Relaxed structures: Ta2IrB2

One point defect at a time was put into Ta2IrB2: Ir-on-Ta antisite; Ir vacancy. The perfect cell has 30 atoms. Its lattice was held, and the atoms relaxed.

Ta2IrB2 (P4/mbm), relaxed in r2SCAN (VASP):
{"group": "P4/mbm", "cell": {"a": 5.729, "c": 3.648}, "sites": [["B", "4h", 0.1158, 0.3842, 0.5], ["Ir", "2b", 0, 0, 0.5], ["Ta", "4g", 0.1733, 0.6733, 0]]}

Ta2IrB2 (P4/mbm), relaxed in PBEsol (GPAW):
{"group": "P4/mbm", "cell": {"a": 5.707, "c": 3.623}, "sites": [["B", "4h", 0.116, 0.384, 0.5], ["Ir", "2b", 0, 0, 0.5], ["Ta", "4g", 0.1745, 0.6745, 0]]}

A neutral Ir-on-Ta antisite in Ta2IrB2 (P4/mbm), 30-atom cell, relaxed in r2SCAN (VASP):
{"group": "Amm2", "cell": {"a": 10.944, "b": 8.102, "c": 8.102}, "sites": [["B", "2b", 0.5, 0, 0.1226], ["B", "2b", 0.5, 0, 0.8887], ["B", "4c", 0.1646, 0, 0.1106], ["B", "4c", 0.1678, 0, 0.8793], ["B", "4e", 0.5, 0.1151, 0.4999], ["B", "8f", 0.1658, 0.1139, 0.5041], ["Ir", "2a", 0, 0, 0.6587], ["Ir", "4e", 0.5, 0.2474, 0.2532], ["Ir", "8f", 0.1656, 0.2468, 0.7498], ["Ta", "2a", 0, 0, 0.316], ["Ta", "4c", 0.325, 0, 0.3302], ["Ta", "4c", 0.3378, 0, 0.6744], ["Ta", "4d", 0, 0.1769, 0.9965], ["Ta", "8f", 0.3335, 0.1731, 0.0026]]}

A neutral Ir-on-Ta antisite in Ta2IrB2 (P4/mbm), 30-atom cell, relaxed in PBEsol (GPAW):
{"group": "Amm2", "cell": {"a": 10.869, "b": 8.071, "c": 8.071}, "sites": [["B", "2b", 0.5, 0, 0.1226], ["B", "2b", 0.5, 0, 0.8883], ["B", "4c", 0.1645, 0, 0.1111], ["B", "4c", 0.1675, 0, 0.8784], ["B", "4e", 0.5, 0.1155, 0.4995], ["B", "8f", 0.1657, 0.1143, 0.5042], ["Ir", "2a", 0, 0, 0.6619], ["Ir", "4e", 0.5, 0.2474, 0.2529], ["Ir", "8f", 0.1653, 0.2468, 0.7495], ["Ta", "2a", 0, 0, 0.3175], ["Ta", "4c", 0.3252, 0, 0.329], ["Ta", "4c", 0.3376, 0, 0.6752], ["Ta", "4d", 0, 0.1771, 0.9964], ["Ta", "8f", 0.3335, 0.1736, 0.0024]]}

A neutral Ir vacancy in Ta2IrB2 (P4/mbm), 30-atom cell, relaxed in r2SCAN (VASP):
{"group": "P4/m", "cell": {"a": 5.729, "c": 10.944}, "sites": [["B", "4j", 0.1153, 0.3932, 0], ["B", "8l", 0.1159, 0.386, 0.3283], ["Ir", "1c", 0.5, 0.5, 0], ["Ir", "2g", 0, 0, 0.3301], ["Ir", "2h", 0.5, 0.5, 0.3295], ["Ta", "4k", 0.1722, 0.6734, 0.5], ["Ta", "8l", 0.1743, 0.6863, 0.1562]]}

A neutral Ir vacancy in Ta2IrB2 (P4/mbm), 30-atom cell, relaxed in PBEsol (GPAW):
{"group": "P4/m", "cell": {"a": 5.707, "c": 10.869}, "sites": [["B", "4j", 0.116, 0.3935, 0], ["B", "8l", 0.1162, 0.3855, 0.3285], ["Ir", "1c", 0.5, 0.5, 0], ["Ir", "2g", 0, 0, 0.33], ["Ir", "2h", 0.5, 0.5, 0.3292], ["Ta", "4k", 0.1732, 0.6739, 0.5], ["Ta", "8l", 0.1742, 0.6862, 0.1565]]}
